Relaxed structures: MnB4

Shear strain was applied to MnB4 between [001] and [100]. The strain is the decrease of the right angle between them, in hundredths of a radian. Only the atoms relaxed in the strained cells.

MnB4 (Immm), +1.5% shear strain between [001] and [100], spin-polarized, relaxed in r2SCAN (VASP):
{"group": "C2/m", "cell": {"a": 6.066, "b": 4.618, "c": 2.948, "beta": 118.22}, "sites": [["B", "8j", 0.1594, 0.2968, 0.6604], ["Mn", "2a", 0, 0, 0]]}

MnB4 (Immm), +1.5% shear strain between [001] and [100], spin-polarized, relaxed in PBEsol (GPAW):
{"group": "C2/m", "cell": {"a": 6.065, "b": 4.592, "c": 2.935, "beta": 118.08}, "sites": [["B", "8j", 0.1593, 0.2967, 0.6604], ["Mn", "2a", 0, 0, 0]]}

MnB4 (Immm), +3% shear strain between [001] and [100], spin-polarized, relaxed in r2SCAN (VASP):
{"group": "C2/m", "cell": {"a": 6.028, "b": 4.618, "c": 2.948, "beta": 117.55}, "sites": [["B", "8j", 0.1594, 0.2969, 0.6613], ["Mn", "2a", 0, 0, 0]]}

MnB4 (Immm), +3% shear strain between [001] and [100], spin-polarized, relaxed in PBEsol (GPAW):
{"group": "C2/m", "cell": {"a": 6.026, "b": 4.592, "c": 2.935, "beta": 117.41}, "sites": [["B", "8j", 0.1593, 0.2968, 0.6615], ["Mn", "2a", 0, 0, 0]]}

MnB4 (Immm), +4.5% shear strain between [001] and [100], spin-polarized, relaxed in r2SCAN (VASP):
{"group": "C2/m", "cell": {"a": 5.989, "b": 4.618, "c": 2.949, "beta": 116.89}, "sites": [["B", "8j", 0.1593, 0.2971, 0.6623], ["Mn", "2a", 0, 0, 0]]}

MnB4 (Immm), +4.5% shear strain between [001] and [100], spin-polarized, relaxed in PBEsol (GPAW):
{"group": "C2/m", "cell": {"a": 5.988, "b": 4.592, "c": 2.935, "beta": 116.74}, "sites": [["B", "8j", 0.1593, 0.297, 0.6625], ["Mn", "2a", 0, 0, 0]]}
